Computed properties of Sc2Zr2Se3S3 (Pm)

This crystal was built from ScZrSe3 (P-6c2) by replacing 50% of the Se by S in an ordered pattern.

Our DFT code relaxed the cell in r2SCAN, with our DFT code's soft PAW datasets, plane waves to 500 eV, Gaussian smearing of 0.1 eV. A copy was also relaxed with the hybrid HSE06 (our DFT code) and PBEsol (our DFT code).

Computing times, on virtual CPUs of a shared AMD EPYC server
Method | k-points | One run
r2SCAN (our DFT code) | 6×6×5 | 98 s on 1 CPU
PBEsol (our DFT code) | 6×6×5 | 79 s on 1 CPU
SCAN (VASP) | 6×6×5 | not given
mBEEF (VASP) | 6×6×5 | not given
HSE06 (our DFT code) | 6×6×5 | 98 s on 8 CPUs
HISS (our DFT code) | 6×6×5 | 92 s on 8 CPUs
One run is the wall time to compute the 10-atom cell from scratch, at fixed geometry with those k-points, plus any analysis of its bands, orbitals and charges, which differs between methods.

The formation energy's elemental references include the S8 molecule. HSE06 tends to make a metal's bands too wide and its moments too large, so a GGA is often nearer to measurement. The density of states is a broadened average over interpolated bands, and can be 20% or more from the value at the Fermi level itself.

The crystal is monoclinic (Pm). Its primitive cell in POSCAR format:
Sc2Zr2Se3S3
1.0
6.4423 0.0222 0
-3.2019 5.6499 0
0 0 6.3508
Sc S Se Zr
2 3 3 2
Direct
0.9997 0.9977 0.9984
0.9997 0.9977 0.5016
0.3091 0.98 0.25
0.0235 0.6942 0.75
0.668 0.9775 0.75
0.6676 0.6631 0.25
0.9946 0.3339 0.25
0.3367 0.335 0.75
0.3338 0.6771 0.9984
0.3338 0.6771 0.5016

Property | Method and value
Formation energy (eV/atom) | r2SCAN gives −1.856, HSE06 gives −1.799, PBEsol gives −1.653
Volume per atom (Å³) | r2SCAN gives 23.16, HSE06 gives 22.99, PBEsol gives 22.12
Bulk modulus (GPa) | r2SCAN gives 48, PBEsol gives 46
Density of states within 0.4 eV of E_F (states/eV per atom) | r2SCAN gives 0.27, HSE06 gives 0.22, PBEsol gives 0.30

It has no band gap in r2SCAN, and the states at the Fermi level are mainly Zr d and Sc d. It has none in HSE06 or HISS either.

At 0 K, PBEsol finds no imaginary vibration at the zone centre. Its r2SCAN energy of mixing from ScZrSe3 and ScZrS3 in the P-6c2 structure is +4 meV/atom.